Relaxed structures: NaSr4B3N6

In NaSr4B3N6, a fraction x of the Sr atoms was replaced by Pb. Every composition used one cell of 14 atoms with 4 of these sites, and the atoms and the lattice relaxed.

NaSr4B3N6 (Im-3m), relaxed in r2SCAN (our DFT code):
{"group": "Im-3m", "cell": {"a": 7.536}, "sites": [["B", "6b", 0, 0, 0.5], ["N", "12e", 0, 0, 0.3222], ["Na", "2a", 0, 0, 0], ["Sr", "8c", 0.25, 0.25, 0.25]]}

NaSr4B3N6 (Im-3m), relaxed in PBEsol (our DFT code):
{"group": "Im-3m", "cell": {"a": 7.485}, "sites": [["B", "6b", 0, 0, 0.5], ["N", "12e", 0, 0, 0.3203], ["Na", "2a", 0, 0, 0], ["Sr", "8c", 0.25, 0.25, 0.25]]}

NaSr4B3N6 (Im-3m), relaxed in HSE06 (our DFT code):
{"group": "Im-3m", "cell": {"a": 7.538}, "sites": [["B", "6b", 0, 0, 0.5], ["N", "12e", 0, 0, 0.3227], ["Na", "2a", 0, 0, 0], ["Sr", "8c", 0.25, 0.25, 0.25]]}

NaSr4B3N6 (Im-3m), relaxed in HISS (our DFT code):
{"group": "Im-3m", "cell": {"a": 7.515}, "sites": [["B", "6b", 0, 0, 0.5], ["N", "12e", 0, 0, 0.3234], ["Na", "2a", 0, 0, 0], ["Sr", "8c", 0.25, 0.25, 0.25]]}

NaSr4B3N6 (Im-3m), relaxed in WC (SIESTA):
{"group": "Im-3m", "cell": {"a": 7.51}, "sites": [["B", "6b", 0, 0, 0.5], ["N", "12e", 0, 0, 0.3182], ["Na", "2a", 0, 0, 0], ["Sr", "8c", 0.25, 0.25, 0.25]]}

NaSr3PbB3N6 (R-3m), unstable to distortion according to a learned potential, relaxed in PBEsol (our DFT code):
{"group": "R-3m", "cell": {"a": 10.567, "c": 6.533}, "sites": [["B", "9e", 0, 0.5, 0], ["N", "18h", 0.1084, 0.2168, 0.2078], ["Na", "3a", 0, 0, 0], ["Pb", "3b", 0, 0, 0.5], ["Sr", "9d", 0, 0.5, 0.5]]}

NaSr3PbB3N6 (R-3m), unstable to distortion according to a learned potential, relaxed in HSE06 (our DFT code):
{"group": "R-3m", "cell": {"a": 10.64, "c": 6.575}, "sites": [["B", "9e", 0, 0.5, 0], ["N", "18h", 0.109, 0.2179, 0.2102], ["Na", "3a", 0, 0, 0], ["Pb", "3b", 0, 0, 0.5], ["Sr", "9d", 0, 0.5, 0.5]]}

NaSr2Pb2B3N6 (Fmmm), unstable to distortion according to a learned potential, relaxed in PBEsol (our DFT code):
{"group": "Fmmm", "cell": {"a": 7.513, "b": 10.559, "c": 10.663}, "sites": [["B", "4b", 0, 0, 0.5], ["B", "8c", 0, 0.25, 0.25], ["N", "8g", 0.1792, 0, 0.5], ["N", "16m", 0, 0.165, 0.156], ["Na", "4a", 0, 0, 0], ["Pb", "8d", 0.25, 0, 0.25], ["Sr", "8e", 0.25, 0.25, 0]]}

NaSr2Pb2B3N6 (Fmmm), unstable to distortion according to a learned potential, relaxed in HISS (our DFT code):
{"group": "Fmmm", "cell": {"a": 7.531, "b": 10.601, "c": 10.694}, "sites": [["B", "4b", 0, 0, 0.5], ["B", "8c", 0, 0.25, 0.25], ["N", "8g", 0.1765, 0, 0.5], ["N", "16m", 0, 0.1655, 0.1584], ["Na", "4a", 0, 0, 0], ["Pb", "8d", 0.25, 0, 0.25], ["Sr", "8e", 0.25, 0.25, 0]]}

NaSr2Pb2B3N6 (Fmmm), unstable to distortion according to a learned potential, relaxed in WC (SIESTA):
{"group": "Fmmm", "cell": {"a": 7.547, "b": 10.595, "c": 10.715}, "sites": [["B", "4b", 0, 0, 0.5], ["B", "8c", 0, 0.25, 0.25], ["N", "8g", 0.1811, 0, 0.5], ["N", "16m", 0, 0.1643, 0.1548], ["Na", "4a", 0, 0, 0], ["Pb", "8d", 0.25, 0, 0.25], ["Sr", "8e", 0.25, 0.25, 0]]}

NaSrPb3B3N6 (R-3m), unstable to distortion according to a learned potential, relaxed in PBEsol (our DFT code):
{"group": "R-3m", "cell": {"a": 10.648, "c": 6.485}, "sites": [["B", "9e", 0, 0.5, 0], ["N", "18h", 0.1056, 0.2111, 0.2198], ["Na", "3a", 0, 0, 0], ["Pb", "9d", 0, 0.5, 0.5], ["Sr", "3b", 0, 0, 0.5]]}

NaSrPb3B3N6 (R-3m), unstable to distortion according to a learned potential, relaxed in HSE06 (our DFT code):
{"group": "R-3m", "cell": {"a": 10.715, "c": 6.529}, "sites": [["B", "9e", 0, 0.5, 0], ["N", "18h", 0.1064, 0.2129, 0.2207], ["Na", "3a", 0, 0, 0], ["Pb", "9d", 0, 0.5, 0.5], ["Sr", "3b", 0, 0, 0.5]]}

NaPb4B3N6 (Im-3m), unstable to distortion according to a learned potential, relaxed in PBEsol (our DFT code):
{"group": "Im-3m", "cell": {"a": 7.518}, "sites": [["B", "6b", 0, 0, 0.5], ["N", "12e", 0, 0, 0.3208], ["Na", "2a", 0, 0, 0], ["Pb", "8c", 0.25, 0.25, 0.25]]}

NaPb4B3N6 (Im-3m), unstable to distortion according to a learned potential, relaxed in HSE06 (our DFT code):
{"group": "Im-3m", "cell": {"a": 7.569}, "sites": [["B", "6b", 0, 0, 0.5], ["N", "12e", 0, 0, 0.3231], ["Na", "2a", 0, 0, 0], ["Pb", "8c", 0.25, 0.25, 0.25]]}

NaPb4B3N6 (Im-3m), unstable to distortion according to a learned potential, relaxed in HISS (our DFT code):
{"group": "Im-3m", "cell": {"a": 7.541}, "sites": [["B", "6b", 0, 0, 0.5], ["N", "12e", 0, 0, 0.3236], ["Na", "2a", 0, 0, 0], ["Pb", "8c", 0.25, 0.25, 0.25]]}

NaPb4B3N6 (Im-3m), unstable to distortion according to a learned potential, relaxed in WC (SIESTA):
{"group": "Im-3m", "cell": {"a": 7.556}, "sites": [["B", "6b", 0, 0, 0.5], ["N", "12e", 0, 0, 0.319], ["Na", "2a", 0, 0, 0], ["Pb", "8c", 0.25, 0.25, 0.25]]}
